Relaxed structures: Mn3Sn

A uniaxial stress strained Mn3Sn along [001]. Positive strain is tensile. The atoms and the rest of the lattice relaxed, so that the only stress is the imposed one.

Mn3Sn (Fm-3m), spin-polarized, not the ground state, relaxed in PBEsol (VASP):
{"group": "Fm-3m", "cell": {"a": 6.027}, "sites": [["Mn", "4a", 0, 0, 0], ["Mn", "8c", 0.25, 0.25, 0.25], ["Sn", "4b", 0, 0, 0.5]]}

Mn3Sn (Fm-3m), spin-polarized, not the ground state, relaxed in rVV10 (our DFT code) (doubtful):
{"group": "Fm-3m", "cell": {"a": 6.053}, "sites": [["Mn", "4a", 0, 0, 0], ["Mn", "8c", 0.25, 0.25, 0.25], ["Sn", "4b", 0, 0, 0.5]]}

Mn3Sn (Fm-3m), spin-polarized, not the ground state, relaxed in OFR2 (VASP):
{"group": "Fm-3m", "cell": {"a": 6.086}, "sites": [["Mn", "4a", 0, 0, 0], ["Mn", "8c", 0.25, 0.25, 0.25], ["Sn", "4b", 0, 0, 0.5]]}

Mn3Sn (Fm-3m), -1.5% uniaxial strain along [001], spin-polarized, not the ground state, relaxed in PBEsol (VASP):
{"group": "I4/mmm", "cell": {"a": 4.296, "c": 5.936}, "sites": [["Mn", "2a", 0, 0, 0], ["Mn", "4d", 0, 0.5, 0.25], ["Sn", "2b", 0, 0, 0.5]]}

Mn3Sn (Fm-3m), -1.5% uniaxial strain along [001], spin-polarized, not the ground state, relaxed in rVV10 (our DFT code) (doubtful):
{"group": "I4/mmm", "cell": {"a": 4.308, "c": 5.962}, "sites": [["Mn", "2a", 0, 0, 0], ["Mn", "4d", 0, 0.5, 0.25], ["Sn", "2b", 0, 0, 0.5]]}

Mn3Sn (Fm-3m), -1.5% uniaxial strain along [001], spin-polarized, not the ground state, relaxed in r2SCAN+rVV10 (our DFT code) (doubtful):
{"group": "I4/mmm", "cell": {"a": 4.525, "c": 6.258}, "sites": [["Mn", "2a", 0, 0, 0], ["Mn", "4d", 0, 0.5, 0.25], ["Sn", "2b", 0, 0, 0.5]]}

Mn3Sn (Fm-3m), -1.5% uniaxial strain along [001], spin-polarized, not the ground state, relaxed in OFR2 (VASP):
{"group": "I4/mmm", "cell": {"a": 4.334, "c": 5.995}, "sites": [["Mn", "2a", 0, 0, 0], ["Mn", "4d", 0, 0.5, 0.25], ["Sn", "2b", 0, 0, 0.5]]}

Mn3Sn (Fm-3m), -1.5% uniaxial strain along [001], spin-polarized, not the ground state, relaxed in HSE06 (our DFT code) (doubtful):
{"group": "I4/mmm", "cell": {"a": 4.716, "c": 6.518}, "sites": [["Mn", "2a", 0, 0, 0], ["Mn", "4d", 0, 0.5, 0.25], ["Sn", "2b", 0, 0, 0.5]]}

Mn3Sn (Fm-3m), -4.5% uniaxial strain along [001], spin-polarized, not the ground state, relaxed in PBEsol (VASP) (doubtful):
{"group": "I4/mmm", "cell": {"a": 4.26, "c": 5.756}, "sites": [["Mn", "2a", 0, 0, 0], ["Mn", "4d", 0, 0.5, 0.25], ["Sn", "2b", 0, 0, 0.5]]}

Mn3Sn (Fm-3m), -4.5% uniaxial strain along [001], spin-polarized, not the ground state, relaxed in rVV10 (our DFT code) (doubtful):
{"group": "I4/mmm", "cell": {"a": 4.364, "c": 5.78}, "sites": [["Mn", "2a", 0, 0, 0], ["Mn", "4d", 0, 0.5, 0.25], ["Sn", "2b", 0, 0, 0.5]]}

Mn3Sn (Fm-3m), -4.5% uniaxial strain along [001], spin-polarized, not the ground state, relaxed in r2SCAN+rVV10 (our DFT code) (doubtful):
{"group": "I4/mmm", "cell": {"a": 4.589, "c": 6.067}, "sites": [["Mn", "2a", 0, 0, 0], ["Mn", "4d", 0, 0.5, 0.25], ["Sn", "2b", 0, 0, 0.5]]}

Mn3Sn (Fm-3m), -4.5% uniaxial strain along [001], spin-polarized, not the ground state, relaxed in OFR2 (VASP) (doubtful):
{"group": "I4/mmm", "cell": {"a": 4.392, "c": 5.812}, "sites": [["Mn", "2a", 0, 0, 0], ["Mn", "4d", 0, 0.5, 0.25], ["Sn", "2b", 0, 0, 0.5]]}

Mn3Sn (Fm-3m), -4.5% uniaxial strain along [001], spin-polarized, not the ground state, relaxed in HSE06 (our DFT code) (doubtful):
{"group": "I4/mmm", "cell": {"a": 4.796, "c": 6.319}, "sites": [["Mn", "2a", 0, 0, 0], ["Mn", "4d", 0, 0.5, 0.25], ["Sn", "2b", 0, 0, 0.5]]}

Mn3Sn (Fm-3m), -4.5% uniaxial strain along [001], other dimensions held, spin-polarized, not the ground state, relaxed in PBEsol (VASP) (doubtful):
{"group": "I4/mmm", "cell": {"a": 4.262, "c": 5.756}, "sites": [["Mn", "2a", 0, 0, 0], ["Mn", "4d", 0, 0.5, 0.25], ["Sn", "2b", 0, 0, 0.5]]}

Mn3Sn (Fm-3m), -4.5% uniaxial strain along [001], other dimensions held, spin-polarized, not the ground state, relaxed in rVV10 (our DFT code) (doubtful):
{"group": "I4/mmm", "cell": {"a": 4.28, "c": 5.78}, "sites": [["Mn", "2a", 0, 0, 0], ["Mn", "4d", 0, 0.5, 0.25], ["Sn", "2b", 0, 0, 0.5]]}

Mn3Sn (Fm-3m), -4.5% uniaxial strain along [001], other dimensions held, spin-polarized, not the ground state, relaxed in r2SCAN+rVV10 (our DFT code) (doubtful):
{"group": "I4/mmm", "cell": {"a": 4.492, "c": 6.067}, "sites": [["Mn", "2a", 0, 0, 0], ["Mn", "4d", 0, 0.5, 0.25], ["Sn", "2b", 0, 0, 0.5]]}

Mn3Sn (Fm-3m), -4.5% uniaxial strain along [001], other dimensions held, spin-polarized, not the ground state, relaxed in OFR2 (VASP) (doubtful):
{"group": "I4/mmm", "cell": {"a": 4.303, "c": 5.812}, "sites": [["Mn", "2a", 0, 0, 0], ["Mn", "4d", 0, 0.5, 0.25], ["Sn", "2b", 0, 0, 0.5]]}

Mn3Sn (Fm-3m), -4.5% uniaxial strain along [001], other dimensions held, spin-polarized, not the ground state, relaxed in HSE06 (our DFT code) (doubtful):
{"group": "I4/mmm", "cell": {"a": 4.679, "c": 6.319}, "sites": [["Mn", "2a", 0, 0, 0], ["Mn", "4d", 0, 0.5, 0.25], ["Sn", "2b", 0, 0, 0.5]]}
